In5PAs2Sb2 (Imm2)

The starting structure is that of InAs (F-43m), with 2/5 of the As replaced by Sb and 1/5 of the As replaced by P in one ordered arrangement.

We optimised the atoms and lattice with plane-wave PBE in VASP, keeping the symmetry. For comparison we relaxed it with the machine-learned potential MACE-MPA-0+D3(BJ).

Computing times, on virtual CPUs of a shared server
Method | k-points | One run
PBE (VASP) | 6×6×6 | 2.8 min on 4 CPUs
MACE-MPA-0+D3(BJ) | n/a | under 1 s on 1 CPU
One run is the wall time to compute the 10-atom cell from scratch, at fixed geometry with those k-points, plus any analysis of its bands, orbitals and charges, which differs between methods.

The formation energy's elemental references include orthorhombic P.

Formation energy (eV/atom): PBE gives −0.170, MACE-MPA-0+D3(BJ) gives −0.111
Volume per atom (Å³): PBE gives 31.52, MACE-MPA-0+D3(BJ) gives 30.25
Bulk modulus (GPa): MACE-MPA-0+D3(BJ) gives 51

It has no band gap in PBE.

At 0 K, MACE-MPA-0+D3(BJ) finds no imaginary vibration in a supercell of 80 atoms.

data_In5PAs2Sb2
_symmetry_space_group_name_H-M 'Imm2'
_symmetry_Int_Tables_number 44
_cell_length_a 4.471
_cell_length_b 22.318
_cell_length_c 6.319
_cell_angle_alpha 90
_cell_angle_beta 90
_cell_angle_gamma 90
loop_
_atom_site_label
_atom_site_fract_x
_atom_site_fract_y
_atom_site_fract_z
P1 0 0 0.9956
As1 0 0.1985 0.0005
In1 0 0.5 0.2724
In2 0 0.096 0.228
In3 0 0.2932 0.2612
Sb1 0 0.3982 0.0014